Crystal record: Ba2GeTe5 (Cm)

The starting structure is a calculated one from the Alexandria database (agm003468231).

Structure relaxed by PBEsol in our DFT code. Also run on that structure: MVS (VASP). Relaxed separately: the machine-learned potential PET-OMat-S and r2SCAN (GPAW).

Computing times, on virtual CPUs of a shared Intel Xeon server
Method | k-points | One run
PBEsol (our DFT code) | 6×6×6 | 3.5 min on 2 CPUs
MVS (VASP) | 6×6×6 | not given
r2SCAN (GPAW) | 6×6×6 | not given
HSE06 (our DFT code) | 5×5×5 | 3.6 min on 6 CPUs
HSE06 (VASP) | 6×6×6 | not given
PET-OMat-S | n/a | under 1 s on 1 CPU
One run is the wall time to compute the 8-atom cell from scratch, at fixed geometry with those k-points, plus any analysis of its bands, orbitals and charges, which differs between methods. HSE06 (VASP) takes its exact exchange from every second k-point along each axis.

PBEsol: This metal's shear constants change too much with the k-mesh or smearing to give. Spin-orbit coupling is left out of the properties listed below, though the crystal holds Te. MVS is the meta-GGA “made very simple”, a forerunner of SCAN. The density of states is a broadened average over interpolated bands, and can be 20% or more from the value at the Fermi level itself.

The crystal is monoclinic (Cm). Its primitive cell in POSCAR format:
Ba2GeTe5
1.0
4.3816 -5.6059 -0.0084
4.3816 5.6059 -0.0084
-4.3606 0 5.834
Ge Te Ba
1 5 2
Direct
0.1155 0.1155 0.5989
0.2818 0.2818 0.0413
0.4239 0.4239 0.5755
0.7452 0.7452 0.0303
0.2179 0.7657 0.5096
0.7657 0.2179 0.5096
0.7538 0.2428 0.0051
0.2428 0.7538 0.0051

At 0 K, PET-OMat-S finds no imaginary vibration in a supercell of 64 atoms.

Property | PBEsol | PET-OMat-S | MVS | r2SCAN
Band gap (eV) | 0.00 | n/a | 0.14 | 0.47
Formation energy (eV/atom) | −0.871 | −0.881 | n/a | −1.032
Volume per atom (Å³) | 35.77 | 39.06 | n/a | 38.90
Bulk modulus (GPa) | 24 | 20 | n/a | n/a
Density of states within 0.4 eV of E_F (states/eV per atom) | 0.16 | n/a | n/a | n/a

It has no band gap in PBEsol, and the states at the Fermi level are mainly Te p. r2SCAN in our DFT code has no result, as its relaxation didn't settle in 14 steps.